Relaxed structures: Y2O3

The crystal structure of Y2O3 was changed from R-3c to P21/m or P-3m1. The composition was held, and the atoms and the lattice relaxed within each structure's symmetry.

Y2O3 (P21/m), relaxed in r2SCAN (VASP):
{"group": "P2_1/m", "cell": {"a": 9.102, "b": 3.384, "c": 9.282, "beta": 106.46}, "sites": [["O", "2e", 0.0365, 0.25, 0.8995], ["O", "2e", 0.0936, 0.25, 0.4331], ["O", "2e", 0.2372, 0.75, 0.7795], ["O", "2e", 0.3086, 0.75, 0.2566], ["O", "2e", 0.3936, 0.25, 0.0465], ["O", "2e", 0.4216, 0.75, 0.5971], ["Y", "2e", 0.0614, 0.25, 0.6717], ["Y", "2e", 0.1809, 0.75, 0.0135], ["Y", "2e", 0.3333, 0.25, 0.4142], ["Y", "2e", 0.4511, 0.25, 0.8154]]}
